Relaxed structures: Sc3Cu

Films of Sc3Cu were cut with (001) or (100) faces. Each has the bulk's composition, and bare surfaces. The in-plane lattice was held at the bulk's, and all atoms relaxed.

The (001) surface of Sc3Cu (Pnma), 9.0 Å film, relaxed in r2SCAN:
24
Lattice="6.24 0 0 0 8.8031 0 0 0 21.7737" pbc="T T F"
Cu 0.828 6.602 6.666
Sc 3.091 2.201 7.241
Sc 5.055 5.017 7.48
Sc 5.055 8.187 7.48
Sc 1.894 4.844 8.358
Sc 1.894 8.361 8.358
Sc 6.164 2.201 8.695
Cu 3.648 6.602 9.13
Cu 2.386 2.201 9.676
Sc 6.107 6.602 10.128
Sc 4.212 0.471 10.442
Sc 4.212 3.93 10.442
Sc 1.092 0.471 11.331
Sc 1.092 3.93 11.331
Sc 2.987 6.602 11.645
Cu 5.506 2.201 12.097
Cu 0.528 6.602 12.644
Sc 3.044 2.201 13.079
Sc 5.014 4.844 13.416
Sc 5.014 8.361 13.416
Sc 1.935 5.017 14.294
Sc 1.935 8.187 14.294
Sc 6.211 2.201 14.533
Cu 3.948 6.602 15.107

The (001) surface of Sc3Cu (Pnma), 9.0 Å film, relaxed in PBEsol:
24
Lattice="6.1556 0 0 0 8.6714 0 0 0 21.7737" pbc="T T F"
Cu 0.807 6.504 6.758
Sc 3.075 2.168 7.231
Sc 4.956 4.922 7.508
Sc 4.956 8.085 7.508
Sc 1.869 4.731 8.372
Sc 1.869 8.276 8.372
Sc 6.061 2.168 8.709
Cu 3.577 6.504 9.187
Cu 2.373 2.168 9.663
Sc 6.062 6.504 10.072
Sc 4.169 0.448 10.457
Sc 4.169 3.888 10.457
Sc 1.091 0.448 11.317
Sc 1.091 3.888 11.317
Sc 2.984 6.504 11.701
Cu 5.45 2.168 12.111
Cu 0.499 6.504 12.587
Sc 2.983 2.168 13.065
Sc 4.947 4.731 13.401
Sc 4.947 8.276 13.401
Sc 1.878 4.922 14.265
Sc 1.878 8.085 14.265
Sc 6.152 2.168 14.542
Cu 3.885 6.504 15.016

The (001) surface of Sc3Cu (Pnma), 9.0 Å film, relaxed in r2SCAN+D3(BJ)-ATM:
24
Lattice="6.205 0 0 0 8.7567 0 0 0 21.7737" pbc="T T F"
Cu 0.829 6.567 6.68
Sc 3.064 2.189 7.219
Sc 5.018 4.987 7.483
Sc 5.018 8.148 7.483
Sc 1.885 4.807 8.357
Sc 1.885 8.328 8.357
Sc 6.12 2.189 8.697
Cu 3.614 6.567 9.155
Cu 2.387 2.189 9.664
Sc 6.082 6.567 10.109
Sc 4.196 0.465 10.454
Sc 4.196 3.913 10.454
Sc 1.094 0.465 11.319
Sc 1.094 3.913 11.319
Sc 2.979 6.567 11.664
Cu 5.49 2.189 12.11
Cu 0.512 6.567 12.618
Sc 3.018 2.189 13.077
Sc 4.988 4.807 13.416
Sc 4.988 8.328 13.416
Sc 1.915 4.987 14.291
Sc 1.915 8.148 14.291
Sc 6.166 2.189 14.554
Cu 3.931 6.567 15.094

The (100) surface of Sc3Cu (Pnma), 9.2 Å film, relaxed in r2SCAN:
24
Lattice="8.8031 0 0 0 6.0881 0 0 0 21.7742" pbc="T T F"
Sc 0.085 3.431 6.701
Sc 4.317 3.431 6.701
Sc 2.201 0.537 7.705
Sc 6.602 5.705 7.772
Cu 6.602 3.179 7.997
Cu 2.201 3.113 8.142
Sc 4.832 1.649 9.235
Sc 8.373 1.649 9.235
Sc 0.451 4.729 9.463
Sc 3.95 4.729 9.463
Cu 6.602 0.134 10.669
Sc 2.201 2.395 10.888
Sc 6.602 3.693 10.886
Cu 2.201 5.955 11.105
Sc 4.853 1.359 12.312
Sc 8.352 1.359 12.312
Sc 0.43 4.439 12.539
Sc 3.971 4.439 12.539
Cu 6.602 2.975 13.633
Cu 2.201 2.909 13.778
Sc 2.201 0.383 14.002
Sc 6.602 5.551 14.069
Sc 4.486 2.657 15.073
Sc 8.719 2.657 15.073

The (100) surface of Sc3Cu (Pnma), 9.2 Å film, relaxed in PBEsol:
24
Lattice="8.6714 0 0 0 6.0347 0 0 0 21.7742" pbc="T T F"
Sc 0.086 3.379 6.745
Sc 4.25 3.379 6.745
Sc 2.168 0.478 7.7
Sc 6.504 5.638 7.819
Cu 6.504 3.113 8.054
Cu 2.168 3.038 8.197
Sc 4.716 1.603 9.26
Sc 8.291 1.603 9.26
Sc 0.447 4.667 9.473
Sc 3.888 4.667 9.473
Cu 6.504 0.121 10.668
Sc 6.504 3.639 10.836
Sc 2.168 2.396 10.938
Cu 2.168 5.914 11.106
Sc 4.783 1.368 12.301
Sc 8.224 1.368 12.301
Sc 0.381 4.431 12.514
Sc 3.955 4.431 12.514
Cu 6.504 2.997 13.577
Cu 2.168 2.922 13.72
Sc 2.168 0.397 13.955
Sc 6.504 5.556 14.074
Sc 4.421 2.655 15.029
Sc 8.586 2.655 15.029

The (100) surface of Sc3Cu (Pnma), 9.2 Å film, relaxed in r2SCAN+D3(BJ)-ATM:
24
Lattice="8.7567 0 0 0 6.0517 0 0 0 21.7742" pbc="T T F"
Sc 0.08 3.401 6.706
Sc 4.298 3.401 6.706
Sc 2.189 0.52 7.706
Sc 6.567 5.684 7.771
Cu 6.567 3.159 8.012
Cu 2.189 3.091 8.148
Sc 4.799 1.633 9.247
Sc 8.336 1.633 9.247
Sc 0.442 4.697 9.465
Sc 3.936 4.697 9.465
Cu 6.567 0.131 10.679
Sc 2.189 2.387 10.889
Sc 6.567 3.665 10.885
Cu 2.189 5.92 11.095
Sc 4.82 1.355 12.31
Sc 8.315 1.355 12.31
Sc 0.421 4.419 12.527
Sc 3.957 4.419 12.527
Cu 6.567 2.961 13.626
Cu 2.189 2.892 13.762
Sc 2.189 0.368 14.003
Sc 6.567 5.532 14.068
Sc 4.459 2.65 15.068
Sc 8.676 2.65 15.068
